Relaxed structures: LaNi4Zn2

Films of LaNi4Zn2 were cut with (100) or (101) faces. Each has the bulk's composition, and bare surfaces. Indices refer to the conventional cell of the ordered crystal (I4/mmm). The in-plane lattice was held at the bulk's, and all atoms relaxed.

The (100) surface of LaNi4Zn2 (I4/mmm), 9.3 Å film, relaxed in r2SCAN:
21
Lattice="5.0652 0 0 0 6.2531 0 0 0 21.6194" pbc="T T F"
Ni 0 1.927 6.655
Ni 0 4.326 6.655
La 2.533 3.127 7.44
Zn 1.247 0 7.811
Zn 3.818 0 7.811
Ni 0 1.948 8.932
Ni 0 4.305 8.932
Ni 2.533 1.255 9.562
Ni 2.533 4.998 9.562
La 0 0 10.81
Zn 1.283 3.127 10.81
Zn 3.782 3.127 10.81
Ni 2.533 1.255 12.057
Ni 2.533 4.998 12.057
Ni 0 1.948 12.687
Ni 0 4.305 12.687
Zn 1.247 0 13.809
Zn 3.818 0 13.809
La 2.533 3.127 14.179
Ni 0 1.927 14.964
Ni 0 4.326 14.964

The (100) surface of LaNi4Zn2 (I4/mmm), 9.3 Å film, relaxed in PBEsol:
21
Lattice="5.0113 0 0 0 6.2193 0 0 0 21.6194" pbc="T T F"
Ni 0 1.919 6.67
Ni 0 4.301 6.67
La 2.506 3.11 7.476
Zn 1.237 0 7.811
Zn 3.774 0 7.811
Ni 0 1.93 8.948
Ni 0 4.289 8.948
Ni 2.506 1.247 9.57
Ni 2.506 4.972 9.57
La 0 0 10.81
Zn 1.267 3.11 10.81
Zn 3.744 3.11 10.81
Ni 2.506 1.247 12.05
Ni 2.506 4.972 12.05
Ni 0 1.93 12.672
Ni 0 4.289 12.672
Zn 1.237 0 13.808
Zn 3.774 0 13.808
La 2.506 3.11 14.144
Ni 0 1.919 14.95
Ni 0 4.301 14.95

The (101) surface of LaNi4Zn2 (I4/mmm), 11.7 Å film, relaxed in r2SCAN:
21
Lattice="5.0955 -0.0052 0 -1.2538 4.9389 0 0 0 23.2006" pbc="T T F"
Ni 0.173 1.344 6.732
Zn 0.069 3.909 6.68
Ni 2.581 4.436 6.732
La 2.612 1.929 7.456
Zn -1.148 4.857 8.737
Ni -0.131 2.518 8.882
Ni 1.368 4.444 8.882
Ni 1.394 1.364 10.348
Ni 2.862 3.248 10.348
Zn 3.911 0.917 10.63
La 0.097 3.887 11.6
Zn 2.631 1.914 12.571
Ni 0.053 1.472 12.853
Ni 2.427 4.522 12.853
Ni 1.578 0.318 14.319
Ni 3.92 3.326 14.319
Zn 1.342 2.918 14.464
La 3.931 0.902 15.745
Ni 1.274 1.492 16.469
Ni 2.708 3.333 16.469
Zn 0.124 3.866 16.521

The (101) surface of LaNi4Zn2 (I4/mmm), 11.7 Å film, relaxed in PBEsol:
21
Lattice="5.0614 0 0 -1.2404 4.9071 0 0 0 23.2006" pbc="T T F"
Zn 0.061 3.894 6.7
Ni 0.168 1.349 6.753
Ni 2.555 4.414 6.753
La 2.587 1.927 7.522
Zn -1.145 4.833 8.753
Ni -0.14 2.51 8.902
Ni 1.354 4.427 8.902
Ni 1.374 1.357 10.372
Ni 2.842 3.242 10.372
Zn 3.88 0.92 10.634
La 0.1 3.863 11.6
Zn 2.622 1.9 12.566
Ni 0.066 1.462 12.828
Ni 2.419 4.485 12.828
Ni 1.58 0.31 14.299
Ni 3.908 3.3 14.299
Zn 1.345 2.894 14.448
La 3.915 0.893 15.679
Ni 1.272 1.471 16.448
Ni 2.706 3.313 16.448
Zn 0.139 3.833 16.5
